TaV3Co4Ge4 (Pm)

This crystal was derived from VCoGe (Pnma) by replacing 25% of the V by W in an ordered pattern, then replacing W by Ta.

We optimised the atoms and lattice with plane-wave r2SCAN in our DFT code, keeping the symmetry. For comparison we relaxed it with the hybrid HSE06 (our DFT code) and PBEsol (our DFT code).

Computing times, on virtual CPUs of a shared AMD EPYC server
Method | k-points | One run
r2SCAN (our DFT code) | 6×9×5 | 2 min on 2 CPUs
r2SCAN (VASP) | 6×9×5 | not given
PBEsol (our DFT code) | 6×9×5 | 2.5 min on 1 CPU
r2SCAN (our DFT code, second run) | 6×9×5 | 3 min on 1 CPU
HSE06 (our DFT code) | 6×9×5 | 2.6 min on 8 CPUs
One run is the wall time to compute the 12-atom cell from scratch, at fixed geometry with those k-points, plus any analysis of its bands, orbitals and charges, which differs between methods.

The properties listed below are for a state with no moment on Co. HSE06 tends to make a metal's bands too wide and its moments too large, so a GGA is often nearer to measurement. The density of states is a broadened average over interpolated bands, and can be 20% or more from the value at the Fermi level itself.

data_TaV3Co4Ge4
_symmetry_space_group_name_H-M 'Pm'
_symmetry_Int_Tables_number 6
_cell_length_a 6.095
_cell_length_b 3.652
_cell_length_c 6.952
_cell_angle_alpha 90
_cell_angle_beta 90.26
_cell_angle_gamma 90
loop_
_atom_site_label
_atom_site_fract_x
_atom_site_fract_y
_atom_site_fract_z
Ta1 0.5254 0.5 0.3152
V1 0.4729 0 0.6846
V2 0.9801 0 0.8122
V3 0.0278 0.5 0.1821
Co1 0.6371 0.5 0.9405
Co2 0.3634 0 0.0622
Co3 0.8549 0 0.4397
Co4 0.1367 0.5 0.5616
Ge1 0.7629 0.5 0.6304
Ge2 0.227 0 0.3806
Ge3 0.7513 0 0.1128
Ge4 0.2604 0.5 0.878

Formation energy (eV/atom): r2SCAN gives −0.277, HSE06 gives −0.182, PBEsol gives −0.407
Volume per atom (Å³): r2SCAN gives 12.89, HSE06 gives 12.72, PBEsol gives 12.75
Density of states within 0.4 eV of E_F (states/eV per atom): r2SCAN gives 0.71, HSE06 gives 0.30, PBEsol gives 0.82

It has no band gap in r2SCAN, and the states at the Fermi level are mainly V d and Co d. It has none in HSE06 either. N12 in the program VASP disagrees on the formation energy, giving −0.539 eV/atom.

At 0 K, the machine-learned potential MACE-MPA-0 finds no imaginary vibration in a supercell of 24 atoms.